Relaxed structures: BaCaAl4O8

Biaxial strain was applied to BaCaAl4O8 in the (100) plane. Positive strain is tensile. Indices refer to the conventional cell of the ordered crystal (Pm). The atoms and the rest of the lattice relaxed, so that the only stress is the imposed one.

BaCaAl4O8 (Pm), relaxed in SCAN (VASP):
{"group": "Pm", "cell": {"a": 5.638, "b": 3.809, "c": 7.455, "beta": 101.15}, "sites": [["Al", "1a", 0.1549, 0, 0.1022], ["Al", "1a", 0.6528, 0, 0.1218], ["Al", "1b", 0.3483, 0.5, 0.879], ["Al", "1b", 0.8456, 0.5, 0.8955], ["Ba", "1b", 0.2289, 0.5, 0.4313], ["Ca", "1a", 0.7701, 0, 0.589], ["O", "1a", 0.3583, 0, 0.9295], ["O", "1a", 0.4483, 0, 0.2868], ["O", "1a", 0.858, 0, 0.9281], ["O", "1a", 0.9461, 0, 0.2819], ["O", "1b", 0.0377, 0.5, 0.7147], ["O", "1b", 0.1433, 0.5, 0.0639], ["O", "1b", 0.5677, 0.5, 0.7122], ["O", "1b", 0.6399, 0.5, 0.0642]]}

BaCaAl4O8 (Pm), -0.75% biaxial strain in the (100) plane, relaxed in HSE06 (VASP):
{"group": "Pm", "cell": {"a": 5.648, "b": 3.8, "c": 7.396, "beta": 100.77}, "sites": [["Al", "1a", 0.1537, 0, 0.1025], ["Al", "1a", 0.6523, 0, 0.1223], ["Al", "1b", 0.349, 0.5, 0.8786], ["Al", "1b", 0.8458, 0.5, 0.895], ["Ba", "1b", 0.2309, 0.5, 0.4312], ["Ca", "1a", 0.7717, 0, 0.5875], ["O", "1a", 0.3582, 0, 0.9285], ["O", "1a", 0.4463, 0, 0.2877], ["O", "1a", 0.858, 0, 0.9282], ["O", "1a", 0.9443, 0, 0.2845], ["O", "1b", 0.0391, 0.5, 0.7138], ["O", "1b", 0.1423, 0.5, 0.0647], ["O", "1b", 0.5692, 0.5, 0.7106], ["O", "1b", 0.6391, 0.5, 0.065]]}

BaCaAl4O8 (Pm), -0.75% biaxial strain in the (100) plane, relaxed in PBEsol (VASP):
{"group": "Pm", "cell": {"a": 5.666, "b": 3.798, "c": 7.373, "beta": 100.8}, "sites": [["Al", "1a", 0.1539, 0, 0.1038], ["Al", "1a", 0.6525, 0, 0.1233], ["Al", "1b", 0.3488, 0.5, 0.8773], ["Al", "1b", 0.8456, 0.5, 0.894], ["Ba", "1b", 0.2312, 0.5, 0.4322], ["Ca", "1a", 0.771, 0, 0.5845], ["O", "1a", 0.3581, 0, 0.9276], ["O", "1a", 0.4471, 0, 0.2905], ["O", "1a", 0.8577, 0, 0.9276], ["O", "1a", 0.9446, 0, 0.2873], ["O", "1b", 0.0379, 0.5, 0.7119], ["O", "1b", 0.1427, 0.5, 0.0658], ["O", "1b", 0.5697, 0.5, 0.7083], ["O", "1b", 0.639, 0.5, 0.066]]}

BaCaAl4O8 (Pm), -0.75% biaxial strain in the (100) plane, relaxed in r2SCAN (VASP):
{"group": "Pm", "cell": {"a": 5.662, "b": 3.79, "c": 7.412, "beta": 100.75}, "sites": [["Al", "1a", 0.1535, 0, 0.1025], ["Al", "1a", 0.6523, 0, 0.1221], ["Al", "1b", 0.3491, 0.5, 0.8788], ["Al", "1b", 0.8459, 0.5, 0.8949], ["Ba", "1b", 0.2314, 0.5, 0.4326], ["Ca", "1a", 0.7714, 0, 0.5855], ["O", "1a", 0.3581, 0, 0.9284], ["O", "1a", 0.4465, 0, 0.287], ["O", "1a", 0.8581, 0, 0.9284], ["O", "1a", 0.9436, 0, 0.2841], ["O", "1b", 0.0391, 0.5, 0.7145], ["O", "1b", 0.1423, 0.5, 0.0648], ["O", "1b", 0.5698, 0.5, 0.7113], ["O", "1b", 0.6391, 0.5, 0.0649]]}

BaCaAl4O8 (Pm), -1.5% biaxial strain in the (100) plane, relaxed in HSE06 (VASP):
{"group": "Pm", "cell": {"a": 5.665, "b": 3.771, "c": 7.34, "beta": 100.41}, "sites": [["Al", "1a", 0.1527, 0, 0.1028], ["Al", "1a", 0.652, 0, 0.1229], ["Al", "1b", 0.3497, 0.5, 0.8782], ["Al", "1b", 0.8461, 0.5, 0.8945], ["Ba", "1b", 0.2326, 0.5, 0.4328], ["Ca", "1a", 0.7718, 0, 0.5841], ["O", "1a", 0.3581, 0, 0.9274], ["O", "1a", 0.4451, 0, 0.2883], ["O", "1a", 0.8582, 0, 0.9283], ["O", "1a", 0.9424, 0, 0.2863], ["O", "1b", 0.04, 0.5, 0.7135], ["O", "1b", 0.1417, 0.5, 0.0655], ["O", "1b", 0.5712, 0.5, 0.7096], ["O", "1b", 0.6384, 0.5, 0.0657]]}

BaCaAl4O8 (Pm), -1.5% biaxial strain in the (100) plane, relaxed in PBEsol (VASP):
{"group": "Pm", "cell": {"a": 5.684, "b": 3.769, "c": 7.317, "beta": 100.44}, "sites": [["Al", "1a", 0.1529, 0, 0.1041], ["Al", "1a", 0.6523, 0, 0.1239], ["Al", "1b", 0.3495, 0.5, 0.8769], ["Al", "1b", 0.8458, 0.5, 0.8936], ["Ba", "1b", 0.233, 0.5, 0.4338], ["Ca", "1a", 0.771, 0, 0.5815], ["O", "1a", 0.358, 0, 0.9265], ["O", "1a", 0.4459, 0, 0.291], ["O", "1a", 0.8579, 0, 0.9277], ["O", "1a", 0.9427, 0, 0.2889], ["O", "1b", 0.0388, 0.5, 0.7117], ["O", "1b", 0.1421, 0.5, 0.0664], ["O", "1b", 0.5717, 0.5, 0.7074], ["O", "1b", 0.6383, 0.5, 0.0667]]}

BaCaAl4O8 (Pm), -1.5% biaxial strain in the (100) plane, relaxed in r2SCAN (VASP):
{"group": "Pm", "cell": {"a": 5.679, "b": 3.761, "c": 7.356, "beta": 100.41}, "sites": [["Al", "1a", 0.1526, 0, 0.1027], ["Al", "1a", 0.6522, 0, 0.1228], ["Al", "1b", 0.3497, 0.5, 0.8784], ["Al", "1b", 0.8461, 0.5, 0.8944], ["Ba", "1b", 0.2331, 0.5, 0.4342], ["Ca", "1a", 0.7714, 0, 0.5823], ["O", "1a", 0.358, 0, 0.9273], ["O", "1a", 0.4455, 0, 0.2876], ["O", "1a", 0.8583, 0, 0.9285], ["O", "1a", 0.9418, 0, 0.2858], ["O", "1b", 0.0398, 0.5, 0.7143], ["O", "1b", 0.1417, 0.5, 0.0655], ["O", "1b", 0.5716, 0.5, 0.7104], ["O", "1b", 0.6384, 0.5, 0.0657]]}

BaCaAl4O8 (Pm), -2.25% biaxial strain in the (100) plane, relaxed in HSE06 (VASP):
{"group": "Pm", "cell": {"a": 5.684, "b": 3.742, "c": 7.284, "beta": 100.11}, "sites": [["Al", "1a", 0.1519, 0, 0.1031], ["Al", "1a", 0.652, 0, 0.1236], ["Al", "1b", 0.3502, 0.5, 0.8778], ["Al", "1b", 0.8462, 0.5, 0.894], ["Ba", "1b", 0.2341, 0.5, 0.4344], ["Ca", "1a", 0.7716, 0, 0.5813], ["O", "1a", 0.358, 0, 0.9262], ["O", "1a", 0.4443, 0, 0.2888], ["O", "1a", 0.8583, 0, 0.9283], ["O", "1a", 0.9409, 0, 0.2878], ["O", "1b", 0.0405, 0.5, 0.7133], ["O", "1b", 0.1412, 0.5, 0.0662], ["O", "1b", 0.5729, 0.5, 0.7087], ["O", "1b", 0.6379, 0.5, 0.0665]]}

BaCaAl4O8 (Pm), -2.25% biaxial strain in the (100) plane, relaxed in PBEsol (VASP):
{"group": "Pm", "cell": {"a": 5.703, "b": 3.74, "c": 7.262, "beta": 100.14}, "sites": [["Al", "1a", 0.1522, 0, 0.1043], ["Al", "1a", 0.6523, 0, 0.1246], ["Al", "1b", 0.35, 0.5, 0.8765], ["Al", "1b", 0.8459, 0.5, 0.8932], ["Ba", "1b", 0.2344, 0.5, 0.4353], ["Ca", "1a", 0.7708, 0, 0.5791], ["O", "1a", 0.3579, 0, 0.9253], ["O", "1a", 0.4452, 0, 0.2915], ["O", "1a", 0.8581, 0, 0.9277], ["O", "1a", 0.9414, 0, 0.2902], ["O", "1b", 0.0391, 0.5, 0.7114], ["O", "1b", 0.1417, 0.5, 0.067], ["O", "1b", 0.5733, 0.5, 0.7065], ["O", "1b", 0.6377, 0.5, 0.0674]]}

BaCaAl4O8 (Pm), -2.25% biaxial strain in the (100) plane, relaxed in r2SCAN (VASP):
{"group": "Pm", "cell": {"a": 5.698, "b": 3.732, "c": 7.3, "beta": 100.12}, "sites": [["Al", "1a", 0.1518, 0, 0.103], ["Al", "1a", 0.6522, 0, 0.1234], ["Al", "1b", 0.3502, 0.5, 0.8779], ["Al", "1b", 0.8462, 0.5, 0.894], ["Ba", "1b", 0.2345, 0.5, 0.4358], ["Ca", "1a", 0.7712, 0, 0.5797], ["O", "1a", 0.3578, 0, 0.9261], ["O", "1a", 0.4448, 0, 0.2881], ["O", "1a", 0.8584, 0, 0.9285], ["O", "1a", 0.9405, 0, 0.2873], ["O", "1b", 0.0401, 0.5, 0.714], ["O", "1b", 0.1413, 0.5, 0.0662], ["O", "1b", 0.5732, 0.5, 0.7095], ["O", "1b", 0.6379, 0.5, 0.0664]]}

BaCaAl4O8 (Pm), -2.25% biaxial strain in the (100) plane, relaxed in SCAN (VASP):
{"group": "Pm", "cell": {"a": 5.689, "b": 3.723, "c": 7.288, "beta": 100.14}, "sites": [["Al", "1a", 0.1524, 0, 0.1032], ["Al", "1a", 0.6526, 0, 0.1236], ["Al", "1b", 0.3503, 0.5, 0.8776], ["Al", "1b", 0.8465, 0.5, 0.894], ["Ba", "1b", 0.2335, 0.5, 0.436], ["Ca", "1a", 0.7693, 0, 0.5798], ["O", "1a", 0.3581, 0, 0.9261], ["O", "1a", 0.4452, 0, 0.2883], ["O", "1a", 0.8587, 0, 0.9285], ["O", "1a", 0.9406, 0, 0.2874], ["O", "1b", 0.0399, 0.5, 0.7139], ["O", "1b", 0.1417, 0.5, 0.0662], ["O", "1b", 0.5732, 0.5, 0.7093], ["O", "1b", 0.6382, 0.5, 0.0662]]}

BaCaAl4O8 (Pm), -2.25% biaxial strain in the (100) plane, other dimensions held, relaxed in HSE06 (VASP):
{"group": "Pm", "cell": {"a": 5.628, "b": 3.742, "c": 7.284, "beta": 100.92}, "sites": [["Al", "1a", 0.1542, 0, 0.1036], ["Al", "1a", 0.6528, 0, 0.1231], ["Al", "1b", 0.3487, 0.5, 0.8774], ["Al", "1b", 0.8453, 0.5, 0.8941], ["Ba", "1b", 0.2316, 0.5, 0.4339], ["Ca", "1a", 0.7705, 0, 0.5813], ["O", "1a", 0.3575, 0, 0.9261], ["O", "1a", 0.448, 0, 0.2902], ["O", "1a", 0.8576, 0, 0.9276], ["O", "1a", 0.9441, 0, 0.2876], ["O", "1b", 0.0377, 0.5, 0.7123], ["O", "1b", 0.1431, 0.5, 0.0664], ["O", "1b", 0.5695, 0.5, 0.7091], ["O", "1b", 0.6394, 0.5, 0.0673]]}

BaCaAl4O8 (Pm), -2.25% biaxial strain in the (100) plane, other dimensions held, relaxed in PBEsol (VASP):
{"group": "Pm", "cell": {"a": 5.645, "b": 3.74, "c": 7.262, "beta": 100.94}, "sites": [["Al", "1a", 0.1545, 0, 0.1048], ["Al", "1a", 0.653, 0, 0.1241], ["Al", "1b", 0.3484, 0.5, 0.876], ["Al", "1b", 0.8451, 0.5, 0.8933], ["Ba", "1b", 0.2319, 0.5, 0.4347], ["Ca", "1a", 0.7699, 0, 0.5791], ["O", "1a", 0.3574, 0, 0.9251], ["O", "1a", 0.4487, 0, 0.2927], ["O", "1a", 0.8574, 0, 0.927], ["O", "1a", 0.9445, 0, 0.2901], ["O", "1b", 0.0364, 0.5, 0.7104], ["O", "1b", 0.1435, 0.5, 0.0673], ["O", "1b", 0.5701, 0.5, 0.7069], ["O", "1b", 0.6392, 0.5, 0.0683]]}

BaCaAl4O8 (Pm), -2.25% biaxial strain in the (100) plane, other dimensions held, relaxed in r2SCAN (VASP):
{"group": "Pm", "cell": {"a": 5.641, "b": 3.732, "c": 7.3, "beta": 100.87}, "sites": [["Al", "1a", 0.154, 0, 0.1035], ["Al", "1a", 0.6528, 0, 0.123], ["Al", "1b", 0.3488, 0.5, 0.8775], ["Al", "1b", 0.8455, 0.5, 0.8941], ["Ba", "1b", 0.2321, 0.5, 0.4352], ["Ca", "1a", 0.7702, 0, 0.5798], ["O", "1a", 0.3574, 0, 0.926], ["O", "1a", 0.4481, 0, 0.2894], ["O", "1a", 0.8577, 0, 0.9278], ["O", "1a", 0.9434, 0, 0.2871], ["O", "1b", 0.0377, 0.5, 0.7131], ["O", "1b", 0.143, 0.5, 0.0664], ["O", "1b", 0.5702, 0.5, 0.7099], ["O", "1b", 0.6393, 0.5, 0.0672]]}
